Relaxed structures: AlAs

In AlAs, one Al atom in 27 was replaced by Nb, Re or Ir. All runs used one cell of 54 atoms, in which the atoms and the lattice relaxed.

AlAs (F-43m), relaxed in SOGGA11 (VASP):
{"group": "F-43m", "cell": {"a": 5.67}, "sites": [["Al", "4a", 0, 0, 0], ["As", "4d", 0.25, 0.25, 0.75]]}

AlAs (F-43m), relaxed in TPSSh (VASP):
{"group": "F-43m", "cell": {"a": 5.692}, "sites": [["Al", "4a", 0, 0, 0], ["As", "4d", 0.25, 0.25, 0.75]]}

Nb substituting for Al in AlAs (F-43m), 1 in 27, spin-polarized, relaxed in r2SCAN (our DFT code):
{"group": "F-43m", "cell": {"a": 17.075}, "sites": [["Al", "16e", 0.1665, 0.1665, 0.3335], ["Al", "16e", 0.1666, 0.1666, 0.6666], ["Al", "24f", 0, 0, 0.3333], ["Al", "48h", 0.0002, 0.1675, 0.8325], ["As", "4d", 0.25, 0.25, 0.75], ["As", "16e", 0.0833, 0.0833, 0.4167], ["As", "16e", 0.0862, 0.0862, 0.0862], ["As", "24g", 0.0836, 0.25, 0.25], ["As", "48h", 0.0834, 0.0834, 0.7499], ["Nb", "4a", 0, 0, 0]]}

Nb substituting for Al in AlAs (F-43m), 1 in 27, spin-polarized, relaxed in PBEsol (our DFT code):
{"group": "F-43m", "cell": {"a": 17.057}, "sites": [["Al", "16e", 0.1665, 0.1665, 0.3335], ["Al", "16e", 0.1666, 0.1666, 0.6666], ["Al", "24f", 0, 0, 0.3333], ["Al", "48h", 0.0003, 0.1674, 0.8326], ["As", "4d", 0.25, 0.25, 0.75], ["As", "16e", 0.0833, 0.0833, 0.4167], ["As", "16e", 0.0854, 0.0854, 0.0854], ["As", "24g", 0.0836, 0.25, 0.25], ["As", "48h", 0.0834, 0.0834, 0.7499], ["Nb", "4a", 0, 0, 0]]}

Nb substituting for Al in AlAs (F-43m), 1 in 27, spin-polarized, relaxed in SOGGA11 (VASP):
{"group": "F-43m", "cell": {"a": 17.033}, "sites": [["Al", "16e", 0.1664, 0.1664, 0.3336], ["Al", "16e", 0.1667, 0.1667, 0.6667], ["Al", "24f", 0, 0, 0.3336], ["Al", "48h", 0.0008, 0.1677, 0.8323], ["As", "4d", 0.25, 0.25, 0.75], ["As", "16e", 0.0832, 0.0832, 0.4168], ["As", "16e", 0.0855, 0.0855, 0.0855], ["As", "24g", 0.0839, 0.25, 0.25], ["As", "48h", 0.0833, 0.0833, 0.7497], ["Nb", "4a", 0, 0, 0]]}

Nb substituting for Al in AlAs (F-43m), 1 in 27, spin-polarized, relaxed in r2SCAN+D3(BJ)-ATM (our DFT code):
{"group": "F-43m", "cell": {"a": 17.014}, "sites": [["Al", "16e", 0.1665, 0.1665, 0.3335], ["Al", "16e", 0.1666, 0.1666, 0.6666], ["Al", "24f", 0, 0, 0.3333], ["Al", "48h", 0.0002, 0.1675, 0.8325], ["As", "4d", 0.25, 0.25, 0.75], ["As", "16e", 0.0833, 0.0833, 0.4167], ["As", "16e", 0.0863, 0.0863, 0.0863], ["As", "24g", 0.0836, 0.25, 0.25], ["As", "48h", 0.0834, 0.0834, 0.7499], ["Nb", "4a", 0, 0, 0]]}

Nb substituting for Al in AlAs (F-43m), 1 in 27, spin-polarized, relaxed in HSE06 (VASP):
{"group": "F-43m", "cell": {"a": 17.071}, "sites": [["Al", "16e", 0.1666, 0.1666, 0.3334], ["Al", "16e", 0.1666, 0.1666, 0.6666], ["Al", "24f", 0, 0, 0.3333], ["Al", "48h", 0.0002, 0.1675, 0.8325], ["As", "4d", 0.25, 0.25, 0.75], ["As", "16e", 0.0833, 0.0833, 0.4167], ["As", "16e", 0.0862, 0.0862, 0.0862], ["As", "24g", 0.0836, 0.25, 0.25], ["As", "48h", 0.0834, 0.0834, 0.7499], ["Nb", "4a", 0, 0, 0]]}

Nb substituting for Al in AlAs (F-43m), 1 in 27, spin-polarized, relaxed in TPSSh (VASP):
{"group": "F-43m", "cell": {"a": 17.111}, "sites": [["Al", "16e", 0.1665, 0.1665, 0.3335], ["Al", "16e", 0.1666, 0.1666, 0.6666], ["Al", "24f", 0, 0, 0.3333], ["Al", "48h", 0.0002, 0.1675, 0.8325], ["As", "4d", 0.25, 0.25, 0.75], ["As", "16e", 0.0833, 0.0833, 0.4167], ["As", "16e", 0.0862, 0.0862, 0.0862], ["As", "24g", 0.0835, 0.25, 0.25], ["As", "48h", 0.0834, 0.0834, 0.7499], ["Nb", "4a", 0, 0, 0]]}

Re substituting for Al in AlAs (F-43m), 1 in 27, relaxed in r2SCAN (our DFT code):
{"group": "F-43m", "cell": {"a": 17.037}, "sites": [["Al", "16e", 0.1666, 0.1666, 0.3334], ["Al", "16e", 0.1667, 0.1667, 0.6667], ["Al", "24f", 0, 0, 0.3333], ["Al", "48h", 0.0006, 0.1668, 0.8332], ["As", "4d", 0.25, 0.25, 0.75], ["As", "16e", 0.0819, 0.0819, 0.0819], ["As", "16e", 0.0833, 0.0833, 0.4167], ["As", "24g", 0.0835, 0.25, 0.25], ["As", "48h", 0.0834, 0.0834, 0.7497], ["Re", "4a", 0, 0, 0]]}

Re substituting for Al in AlAs (F-43m), 1 in 27, relaxed in PBEsol (our DFT code):
{"group": "F-43m", "cell": {"a": 17.023}, "sites": [["Al", "16e", 0.1665, 0.1665, 0.3335], ["Al", "16e", 0.1667, 0.1667, 0.6667], ["Al", "24f", 0, 0, 0.3333], ["Al", "48h", 0.0007, 0.1667, 0.8333], ["As", "4d", 0.25, 0.25, 0.75], ["As", "16e", 0.0812, 0.0812, 0.0812], ["As", "16e", 0.0833, 0.0833, 0.4167], ["As", "24g", 0.0836, 0.25, 0.25], ["As", "48h", 0.0834, 0.0834, 0.7497], ["Re", "4a", 0, 0, 0]]}

Re substituting for Al in AlAs (F-43m), 1 in 27, relaxed in SOGGA11 (VASP):
{"group": "F-43m", "cell": {"a": 17.008}, "sites": [["Al", "16e", 0.1664, 0.1664, 0.3336], ["Al", "16e", 0.1667, 0.1667, 0.6667], ["Al", "24f", 0, 0, 0.3335], ["Al", "48h", 0.0008, 0.167, 0.833], ["As", "4d", 0.25, 0.25, 0.75], ["As", "16e", 0.0822, 0.0822, 0.0822], ["As", "16e", 0.0833, 0.0833, 0.4167], ["As", "24g", 0.0837, 0.25, 0.25], ["As", "48h", 0.0833, 0.0833, 0.7497], ["Re", "4a", 0, 0, 0]]}

Re substituting for Al in AlAs (F-43m), 1 in 27, relaxed in r2SCAN+D3(BJ)-ATM (our DFT code):
{"group": "F-43m", "cell": {"a": 16.976}, "sites": [["Al", "16e", 0.1665, 0.1665, 0.3335], ["Al", "16e", 0.1667, 0.1667, 0.6667], ["Al", "24f", 0, 0, 0.3333], ["Al", "48h", 0.0006, 0.1668, 0.8332], ["As", "4d", 0.25, 0.25, 0.75], ["As", "16e", 0.082, 0.082, 0.082], ["As", "16e", 0.0833, 0.0833, 0.4167], ["As", "24g", 0.0835, 0.25, 0.25], ["As", "48h", 0.0834, 0.0834, 0.7498], ["Re", "4a", 0, 0, 0]]}

Re substituting for Al in AlAs (F-43m), 1 in 27, relaxed in HSE06 (VASP):
{"group": "F-43m", "cell": {"a": 17.03}, "sites": [["Al", "16e", 0.1666, 0.1666, 0.3334], ["Al", "16e", 0.1667, 0.1667, 0.6667], ["Al", "24f", 0, 0, "1/3"], ["Al", "48h", 0.0005, 0.1667, 0.8333], ["As", "4d", 0.25, 0.25, 0.75], ["As", "16e", 0.0818, 0.0818, 0.0818], ["As", "16e", 0.0833, 0.0833, 0.4167], ["As", "24g", 0.0835, 0.25, 0.25], ["As", "48h", 0.0834, 0.0834, 0.7498], ["Re", "4a", 0, 0, 0]]}

Re substituting for Al in AlAs (F-43m), 1 in 27, relaxed in TPSSh (VASP):
{"group": "F-43m", "cell": {"a": 17.072}, "sites": [["Al", "16e", 0.1666, 0.1666, 0.3334], ["Al", "16e", 0.1667, 0.1667, 0.6667], ["Al", "24f", 0, 0, 0.3333], ["Al", "48h", 0.0006, 0.1668, 0.8332], ["As", "4d", 0.25, 0.25, 0.75], ["As", "16e", 0.0819, 0.0819, 0.0819], ["As", "16e", 0.0833, 0.0833, 0.4167], ["As", "24g", 0.0835, 0.25, 0.25], ["As", "48h", 0.0834, 0.0834, 0.7498], ["Re", "4a", 0, 0, 0]]}

Ir substituting for Al in AlAs (F-43m), 1 in 27, spin-polarized, relaxed in r2SCAN (our DFT code):
{"group": "F-43m", "cell": {"a": 17.023}, "sites": [["Al", "16e", 0.1666, 0.1666, 0.3334], ["Al", "16e", 0.1667, 0.1667, 0.6667], ["Al", "24f", 0, 0, 0.3334], ["Al", "48h", 0.0006, 0.1664, 0.8336], ["As", "4d", 0.25, 0.25, 0.75], ["As", "16e", 0.0815, 0.0815, 0.0815], ["As", "16e", 0.0833, 0.0833, 0.4167], ["As", "24g", 0.0835, 0.25, 0.25], ["As", "48h", 0.0833, 0.0833, 0.7499], ["Ir", "4a", 0, 0, 0]]}

Ir substituting for Al in AlAs (F-43m), 1 in 27, spin-polarized, relaxed in PBEsol (our DFT code):
{"group": "F-43m", "cell": {"a": 17.01}, "sites": [["Al", "16e", 0.1666, 0.1666, 0.3334], ["Al", "16e", 0.1667, 0.1667, 0.6667], ["Al", "24f", 0, 0, 0.3334], ["Al", "48h", 0.0005, 0.1663, 0.8337], ["As", "4d", 0.25, 0.25, 0.75], ["As", "16e", 0.081, 0.081, 0.081], ["As", "16e", 0.0833, 0.0833, 0.4167], ["As", "24g", 0.0835, 0.25, 0.25], ["As", "48h", 0.0833, 0.0833, 0.7499], ["Ir", "4a", 0, 0, 0]]}

Ir substituting for Al in AlAs (F-43m), 1 in 27, spin-polarized, relaxed in SOGGA11 (VASP):
{"group": "F-43m", "cell": {"a": 16.992}, "sites": [["Al", "16e", 0.1666, 0.1666, 0.3334], ["Al", "16e", 0.1667, 0.1667, 0.6667], ["Al", "24f", 0, 0, 0.3335], ["Al", "48h", 0.0006, 0.1663, 0.8337], ["As", "4d", 0.25, 0.25, 0.75], ["As", "16e", 0.0814, 0.0814, 0.0814], ["As", "16e", 0.0833, 0.0833, 0.4167], ["As", "24g", 0.0835, 0.25, 0.25], ["As", "48h", 0.0832, 0.0832, 0.7499], ["Ir", "4a", 0, 0, 0]]}

Ir substituting for Al in AlAs (F-43m), 1 in 27, spin-polarized, relaxed in r2SCAN+D3(BJ)-ATM (our DFT code):
{"group": "F-43m", "cell": {"a": 16.962}, "sites": [["Al", "16e", 0.1666, 0.1666, 0.3334], ["Al", "16e", 0.1667, 0.1667, 0.6667], ["Al", "24f", 0, 0, 0.3334], ["Al", "48h", 0.0006, 0.1664, 0.8336], ["As", "4d", 0.25, 0.25, 0.75], ["As", "16e", 0.0816, 0.0816, 0.0816], ["As", "16e", 0.0833, 0.0833, 0.4167], ["As", "24g", 0.0835, 0.25, 0.25], ["As", "48h", 0.0833, 0.0833, 0.7499], ["Ir", "4a", 0, 0, 0]]}
